Computed properties of PdAgSn2Al2 (P-6m2)

PdAgSn2Al2 was modelled from AuAgCu2In2 (P-6m2; itself made from Cu2In by substitution) by replacing Cu by Sn, then replacing Au by Sb, then replacing In by Al, then replacing Sb by Pd.

How was it computed?
VASP relaxed the cell in PBE, with PBE PAW potentials (Al, Pd, Ag, Sn_d), a 450 eV cutoff, Gaussian smearing of 0.1 eV. A copy was also relaxed with the machine-learned potential PET-OMat-S.

Computing times, on virtual CPUs of a shared server
Method | k-points | One run
PBE (VASP) | 9×9×6 | 66 s on 1 CPU
r2SCAN (VASP) | 9×9×6 | 6 min on 1 CPU
PET-OMat-S | n/a | under 1 s on 1 CPU
One run is the wall time to compute the 6-atom cell from scratch, at fixed geometry with those k-points, plus any analysis of its bands, orbitals and charges, which differs between methods.

The cell's proportions changed by 32% as it relaxed. A machine-learned potential finds that this structure, once disturbed, distorts and gains at least 139 meV per atom. The density of states is a broadened average over interpolated bands, and can be 20% or more from the value at the Fermi level itself.

Where are the atoms?
The crystal is hexagonal (P-6m2). Its primitive cell in extended XYZ format, in Å:
6
Lattice="4.3961 0 0 -2.1981 3.8072 0 0 0 7.5006" pbc="T T T"
Sn 0 0 5.751
Sn 0 0 1.75
Ag 0 2.538 3.75
Al 2.198 1.269 3.75
Al 0 2.538 0
Pd 2.198 1.269 0

What does the calculation predict?
Method | Formation energy (eV/atom) | Volume per atom (Å³) | Bulk modulus (GPa) | Density of states at E_F (states/eV per atom)
PBE | −0.076 | 20.92 | n/a | 0.34
PET-OMat-S | −0.078 | 20.98 | 65 | n/a

It has no band gap in PBE.

What is known of its stability?
At 0 K, PET-OMat-S finds it unstable, with imaginary vibration at the zone centre (down to 100i cm⁻¹).